Relaxed structures: Th2Cu

Films of Th2Cu with (101) faces were cut to different thicknesses. Each has the bulk's composition, and bare surfaces. The in-plane lattice was held at the bulk's, and all atoms relaxed.

The (101) surface of Th2Cu (I4/mcm), 4.4 Å film, relaxed in r2SCAN:
6
Lattice="5.9085 -0.0009 0 -1.3786 5.7454 0 0 0 16.0081" pbc="T T F"
Th 2.375 1.574 6.61
Cu 5.281 0.617 7.044
Th -0.581 3.624 7.294
Th 2.355 4.293 8.714
Cu 3.78 1.554 8.964
Th 0.778 0.598 9.398

The (101) surface of Th2Cu (I4/mcm), 4.4 Å film, relaxed in PBEsol:
6
Lattice="5.8233 0 0 -1.3579 5.6627 0 0 0 16.0081" pbc="T T F"
Th 2.331 1.53 6.63
Cu 5.182 0.574 7.037
Th -0.564 3.572 7.266
Th 2.314 4.232 8.743
Cu 3.749 1.567 8.971
Th 0.776 0.612 9.378

The (101) surface of Th2Cu (I4/mcm), 6.7 Å film, relaxed in r2SCAN:
9
Lattice="5.9085 -0.0009 0 -1.3786 5.7454 0 0 0 18.2255" pbc="T T F"
Th 2.456 1.237 6.611
Cu 5.307 0.608 6.988
Th -0.595 3.588 7.28
Th 2.304 4.24 8.703
Cu 3.835 1.62 9.113
Th 0.831 0.743 9.522
Th -0.505 3.517 10.946
Cu 2.507 2.816 11.238
Th 3.784 0.19 11.614

The (101) surface of Th2Cu (I4/mcm), 6.7 Å film, relaxed in PBEsol:
9
Lattice="5.8233 0 0 -1.3579 5.6627 0 0 0 18.2255" pbc="T T F"
Th 2.36 1.249 6.647
Cu 5.196 0.596 7.031
Th -0.575 3.545 7.304
Th 2.272 4.201 8.679
Cu 3.791 1.611 9.113
Th 0.84 0.738 9.547
Th -0.493 3.479 10.921
Cu 2.475 2.741 11.194
Th 3.772 0.136 11.579

The (101) surface of Th2Cu (I4/mcm), 8.9 Å film, relaxed in r2SCAN:
12
Lattice="5.9085 -0.0009 0 -1.3786 5.7454 0 0 0 20.4428" pbc="T T F"
Th 2.487 1.266 6.609
Cu 5.347 0.671 6.939
Th -0.619 3.645 7.233
Th 2.294 4.27 8.669
Cu 3.822 1.667 9.078
Th 0.871 0.791 9.487
Th -0.474 3.554 10.956
Cu 2.483 2.678 11.365
Th 4.012 0.074 11.774
Th 1.016 0.7 13.21
Cu 0.958 3.673 13.504
Th 3.818 3.079 13.834

The (101) surface of Th2Cu (I4/mcm), 8.9 Å film, relaxed in PBEsol:
12
Lattice="5.8233 0 0 -1.3579 5.6627 0 0 0 20.4428" pbc="T T F"
Th 2.369 1.273 6.667
Cu 5.208 0.628 6.998
Th -0.597 3.572 7.275
Th 2.264 4.224 8.686
Cu 3.763 1.643 9.113
Th 0.851 0.771 9.512
Th -0.459 3.512 10.931
Cu 2.452 2.64 11.33
Th 3.951 0.059 11.756
Th 0.989 0.711 13.168
Cu 1.007 3.655 13.445
Th 3.846 3.01 13.776

The (101) surface of Th2Cu (I4/mcm), 11.1 Å film, relaxed in r2SCAN:
15
Lattice="5.9085 -0.0009 0 -1.3786 5.7454 0 0 0 22.6602" pbc="T T F"
Th 2.456 1.231 6.581
Cu 5.328 0.659 6.952
Th -0.63 3.664 7.237
Th 2.278 4.26 8.684
Cu 3.804 1.656 9.029
Th 0.841 0.806 9.481
Th -0.541 3.529 10.927
Cu 2.437 2.682 11.33
Th 2.577 5.729 11.734
Th 0.985 0.692 13.179
Cu 1.121 3.772 13.631
Th 4.009 2.895 13.977
Th 2.729 5.674 15.424
Cu -0.204 5.022 15.708
Th 1.022 2.361 16.079

The (101) surface of Th2Cu (I4/mcm), 11.1 Å film, relaxed in PBEsol:
15
Lattice="5.8233 0 0 -1.3579 5.6627 0 0 0 22.6602" pbc="T T F"
Th 2.367 1.234 6.654
Cu 5.211 0.629 7.024
Th -0.604 3.599 7.301
Th 2.252 4.212 8.713
Cu 3.75 1.641 9.083
Th 0.834 0.803 9.517
Th -0.521 3.492 10.937
Cu 2.414 2.659 11.33
Th 2.551 5.661 11.723
Th 0.978 0.69 13.143
Cu 1.113 3.72 13.577
Th 3.962 2.863 13.947
Th 2.675 5.606 15.359
Cu -0.212 4.905 15.636
Th 1.04 2.281 16.006
